Relaxed structures: Bi2Sb4Se4Te5

In Bi2Sb4Se4Te5, one Sb atom in 8 (site 3 of 4) was replaced by P, Ge or Pb. All runs used one cell of 30 atoms, in which the atoms and the lattice relaxed.

Bi2Sb4Se4Te5 (P1), relaxed in HSE06+D3(BJ):
30
Lattice="-0.0014 -8.2906 -0.0011 -9.7743 2.0709 -0.0481 -1.2433 -2.0743 -10.6837" pbc="T T T"
Te -7.336 -6.221 -9.862
Te -7.335 -2.076 -9.861
Bi -3.047 -8.292 -9.204
Bi -3.046 -4.146 -9.203
Sb -8.891 -4.148 -8.496
Sb -8.891 -0.003 -8.495
Se -4.466 -6.219 -7.888
Se -4.466 -2.074 -7.888
Se -0.855 -8.291 -7.087
Se -0.854 -4.146 -7.086
Te -6.799 -4.148 -6.377
Te -6.798 -0.003 -6.377
Bi -2.577 -6.219 -5.752
Bi -2.577 -2.074 -5.752
Sb -8.354 -6.22 -5.006
Sb -8.354 -2.075 -5.006
Se -3.984 -8.291 -4.334
Se -3.983 -4.146 -4.333
Te -10.179 -4.148 -3.595
Te -10.178 -0.002 -3.594
Se -6.641 -6.22 -2.899
Se -6.641 -2.075 -2.898
Sb -2.288 -8.291 -2.234
Sb -2.288 -4.146 -2.234
Sb -7.946 -4.148 -1.528
Sb -7.946 -0.003 -1.528
Te -3.812 -6.218 -0.815
Te -3.811 -2.073 -0.815
Te -9.739 -6.22 -0.106
Te -9.738 -2.074 -0.105

P substituting for Sb (site 3 of 4) in Bi2Sb4Se4Te5 (P1), 1 in 8, relaxed in r2SCAN+D3(BJ):
30
Lattice="0.0062 -8.3772 0.0022 -10.208 2.1013 -0.0339 -1.2811 -2.0906 -10.801" pbc="T T T"
Te -7.766 -2.097 -9.974
Te -7.742 -6.274 -9.857
Bi -3.166 -8.363 -9.313
Bi -3.116 -4.202 -9.263
Sb -9.347 -4.153 -8.574
Sb -9.277 -0.03 -8.529
Se -4.54 -2.094 -7.978
Se -4.551 -6.279 -7.919
Se -0.904 -8.378 -7.158
Se -0.984 -4.181 -7.224
Te -7.239 -4.025 -6.303
Te -7.218 -0.141 -6.3
Bi -2.613 -6.281 -5.821
Bi -2.635 -2.094 -5.847
Sb -8.901 -6.25 -4.991
P -8.367 -2.084 -5.029
Se -3.985 -8.364 -4.373
Se -4.05 -4.197 -4.382
Te -10.598 -0.059 -3.677
Te -10.543 -4.104 -3.649
Se -7.039 -2.071 -3.131
Se -7.103 -6.277 -2.91
Sb -2.197 -8.394 -2.338
Sb -2.445 -4.17 -2.23
Sb -8.414 0.017 -1.585
Sb -8.408 -4.216 -1.54
Te -3.884 -2.061 -0.876
Te -3.87 -6.306 -0.827
Te -10.108 -6.271 -0.067
Te -10.163 -2.093 -0.061

P substituting for Sb (site 3 of 4) in Bi2Sb4Se4Te5 (P1), 1 in 8, relaxed in rVV10:
30
Lattice="0.006 -8.5812 0.0005 -10.0983 2.1522 -0.0716 -1.3069 -2.1438 -11.0584" pbc="T T T"
Te -7.639 -2.146 -10.241
Te -7.611 -6.428 -10.147
Bi -3.214 -8.566 -9.533
Bi -3.161 -4.303 -9.484
Sb -9.238 -4.257 -8.806
Sb -9.174 -0.026 -8.758
Se -4.612 -2.146 -8.177
Se -4.64 -6.435 -8.113
Se -0.997 -4.288 -7.392
Se -0.919 -8.582 -7.323
Te -7.096 -4.131 -6.497
Te -7.077 -0.143 -6.48
Bi -2.675 -6.434 -5.953
Bi -2.683 -2.146 -5.979
P -8.235 -2.141 -5.177
Sb -8.777 -6.407 -5.145
Se -4.061 -8.572 -4.491
Se -4.129 -4.299 -4.499
Te -10.451 -4.209 -3.778
Te -10.497 -0.062 -3.804
Se -6.858 -2.132 -3.241
Se -6.92 -6.429 -3.008
Sb -2.222 -8.596 -2.403
Sb -2.484 -4.275 -2.285
Sb -8.25 0.022 -1.652
Sb -8.238 -4.308 -1.616
Te -3.918 -6.463 -0.855
Te -3.939 -2.111 -0.9
Te -10.001 -6.424 -0.113
Te -10.06 -2.144 -0.105

P substituting for Sb (site 3 of 4) in Bi2Sb4Se4Te5 (P1), 1 in 8, relaxed in HSE06+D3(BJ):
30
Lattice="0.0052 -8.2504 0.0039 -9.7661 2.0686 -0.0721 -1.2664 -2.0568 -10.6235" pbc="T T T"
Te -7.344 -6.178 -9.767
Te -7.365 -2.058 -9.843
Bi -3.106 -8.234 -9.154
Bi -3.066 -4.137 -9.114
Sb -8.932 -4.088 -8.456
Sb -8.879 -0.024 -8.414
Se -4.498 -2.062 -7.851
Se -4.535 -6.181 -7.785
Se -0.925 -4.119 -7.073
Se -0.879 -8.249 -7.033
Te -6.861 -3.969 -6.25
Te -6.841 -0.132 -6.238
Bi -2.588 -6.182 -5.712
Bi -2.596 -2.063 -5.737
Sb -8.475 -6.159 -4.957
P -8.027 -2.053 -4.986
Se -3.952 -8.239 -4.286
Se -4.011 -4.13 -4.295
Te -10.13 -0.086 -3.671
Te -10.095 -4.017 -3.646
Se -6.663 -2.047 -3.117
Se -6.671 -6.183 -2.904
Sb -2.137 -8.261 -2.294
Sb -2.356 -4.111 -2.194
Sb -7.98 0.016 -1.594
Sb -7.97 -4.147 -1.548
Te -3.814 -2.023 -0.858
Te -3.794 -6.223 -0.824
Te -9.685 -6.179 -0.105
Te -9.731 -2.061 -0.115

Ge substituting for Sb (site 3 of 4) in Bi2Sb4Se4Te5 (P1), 1 in 8, relaxed in r2SCAN+D3(BJ):
30
Lattice="-0.0687 -8.3303 0.0198 -10.1449 2.0047 -0.0495 -1.3063 -2.0676 -10.8161" pbc="T T T"
Te -7.751 -6.329 -9.96
Te -7.717 -2.178 -9.997
Bi -3.225 -8.307 -9.305
Bi -3.144 -4.14 -9.295
Sb -9.307 -4.212 -8.568
Sb -9.249 -0.08 -8.58
Se -4.581 -2.046 -7.966
Se -4.615 -6.205 -7.944
Se -0.97 -8.319 -7.183
Se -0.971 -4.153 -7.217
Te -7.252 -4.173 -6.383
Te -7.197 -0.155 -6.398
Bi -2.679 -6.217 -5.824
Bi -2.645 -2.055 -5.834
Sb -8.774 -6.311 -5.034
Ge -8.621 -2.134 -4.982
Se -4.078 -8.296 -4.368
Se -4.082 -4.131 -4.382
Te -10.595 -4.207 -3.658
Te -10.565 -0.137 -3.683
Se -7.035 -2.183 -2.955
Se -7.058 -6.355 -2.936
Sb -2.327 -8.335 -2.281
Sb -2.417 -4.16 -2.252
Sb -8.324 -0.121 -1.566
Sb -8.349 -4.245 -1.549
Te -3.942 -6.253 -0.822
Te -3.895 -2.056 -0.841
Te -10.169 -6.329 -0.067
Te -10.138 -2.173 -0.081

Ge substituting for Sb (site 3 of 4) in Bi2Sb4Se4Te5 (P1), 1 in 8, relaxed in rVV10:
30
Lattice="-0.0595 -8.5266 0.0224 -10.0995 2.0628 -0.0824 -1.3312 -2.1119 -11.0785" pbc="T T T"
Te -7.647 -2.207 -10.265
Te -7.676 -6.457 -10.234
Bi -3.246 -8.502 -9.525
Bi -3.178 -4.238 -9.516
Sb -9.256 -4.291 -8.794
Sb -9.204 -0.057 -8.806
Se -4.658 -2.094 -8.169
Se -4.69 -6.355 -8.149
Se -0.984 -4.249 -7.369
Se -0.986 -8.512 -7.34
Te -7.147 -4.265 -6.587
Te -7.102 -0.14 -6.601
Bi -2.748 -6.363 -5.952
Bi -2.715 -2.102 -5.962
Sb -8.673 -6.444 -5.188
Ge -8.561 -2.174 -5.143
Se -4.175 -8.496 -4.482
Se -4.18 -4.23 -4.496
Te -10.562 -4.3 -3.782
Te -10.534 -0.125 -3.807
Se -6.908 -2.219 -3.051
Se -6.913 -6.487 -3.031
Sb -2.362 -8.532 -2.334
Sb -2.449 -4.259 -2.313
Sb -8.24 -4.324 -1.622
Sb -8.218 -0.107 -1.641
Te -3.981 -6.402 -0.831
Te -3.938 -2.108 -0.845
Te -10.125 -6.471 -0.111
Te -10.093 -2.214 -0.126

Pb substituting for Sb (site 3 of 4) in Bi2Sb4Se4Te5 (P1), 1 in 8, relaxed in r2SCAN+D3(BJ):
30
Lattice="-0.0665 -8.3928 0.0323 -10.181 2.0233 -0.0478 -1.3043 -2.0666 -10.878" pbc="T T T"
Te -7.796 -6.379 -10.055
Te -7.754 -2.177 -10.017
Bi -3.148 -4.153 -9.383
Bi -3.21 -8.388 -9.331
Sb -9.3 -0.033 -8.667
Sb -9.323 -4.266 -8.623
Se -4.576 -6.245 -8.014
Se -4.57 -2.036 -8.004
Se -0.985 -8.363 -7.226
Se -0.966 -4.179 -7.236
Te -7.149 0.015 -6.563
Te -7.185 -4.335 -6.547
Bi -2.673 -6.257 -5.854
Bi -2.645 -2.059 -5.839
Sb -8.693 -6.338 -5.075
Pb -8.804 -2.139 -5.11
Se -4.106 -8.352 -4.382
Se -4.063 -4.138 -4.404
Te -0.524 -6.323 -3.573
Te -0.479 -2.046 -3.574
Se -7.055 -6.361 -2.944
Se -7.011 -2.217 -2.752
Sb -2.387 -4.179 -2.273
Sb -2.448 -8.37 -2.236
Sb -8.348 -4.288 -1.559
Sb -8.354 -0.188 -1.499
Te -3.964 -6.256 -0.797
Te -3.907 -2.084 -0.799
Te -10.169 -2.177 -0.075
Te -10.166 2.012 -0.078

Pb substituting for Sb (site 3 of 4) in Bi2Sb4Se4Te5 (P1), 1 in 8, relaxed in rVV10:
30
Lattice="-0.0599 -8.5835 0.0267 -10.1303 2.0767 -0.0764 -1.327 -2.1206 -11.1393" pbc="T T T"
Te -7.713 -6.504 -10.313
Te -7.668 -2.21 -10.289
Bi -3.22 -8.575 -9.567
Bi -3.187 -4.253 -9.603
Sb -9.269 -4.341 -8.856
Sb -9.245 -0.023 -8.892
Se -4.647 -6.4 -8.222
Se -4.643 -2.096 -8.208
Se -0.993 -8.561 -7.381
Se -0.987 -4.279 -7.397
Te -7.055 -0.001 -6.751
Te -7.084 -4.429 -6.73
Bi -2.737 -6.401 -5.987
Bi -2.712 -2.111 -5.976
Pb -8.73 -2.193 -5.258
Sb -8.612 -6.489 -5.232
Se -4.204 -8.554 -4.509
Se -4.163 -4.248 -4.519
Te -0.534 -6.479 -3.662
Te -0.49 -2.104 -3.666
Se -6.918 -6.522 -3.037
Se -6.878 -2.246 -2.875
Sb -2.484 -8.573 -2.304
Sb -2.429 -4.287 -2.333
Sb -8.252 -4.348 -1.621
Sb -8.225 -0.138 -1.6
Te -4.003 -6.412 -0.806
Te -3.955 -2.142 -0.803
Te -10.116 -2.221 -0.117
Te -10.118 2.065 -0.121

Pb substituting for Sb (site 3 of 4) in Bi2Sb4Se4Te5 (P1), 1 in 8, relaxed in HSE06+D3(BJ):
30
Lattice="-0.0056 -8.2558 0.0102 -9.8119 2.061 -0.0561 -1.2561 -2.0517 -10.6941" pbc="T T T"
Te -7.378 -6.196 -9.899
Te -7.365 -2.062 -9.874
Bi -3.065 -8.264 -9.202
Bi -3.052 -4.107 -9.233
Sb -8.914 -4.137 -8.494
Sb -8.942 0.017 -8.523
Se -4.474 -6.177 -7.906
Se -4.505 -2.045 -7.878
Se -0.871 -8.245 -7.09
Se -0.904 -4.119 -7.114
Te -6.809 -8.185 -6.462
Te -6.798 -4.186 -6.455
Bi -2.605 -6.183 -5.748
Bi -2.602 -2.053 -5.737
Sb -8.311 -6.186 -5.03
Pb -8.44 -2.052 -5.045
Se -4.032 -8.247 -4.315
Se -4.011 -4.11 -4.324
Te -0.464 -6.229 -3.526
Te -0.453 -2.01 -3.52
Se -6.644 -6.186 -2.917
Se -6.617 -2.072 -2.756
Sb -2.295 -4.121 -2.234
Sb -2.332 0.007 -2.222
Sb -7.938 -4.117 -1.548
Sb -7.957 -0.066 -1.511
Te -3.853 -6.173 -0.789
Te -3.835 -2.069 -0.779
Te -9.798 -6.193 -0.103
Te -9.775 -2.07 -0.109
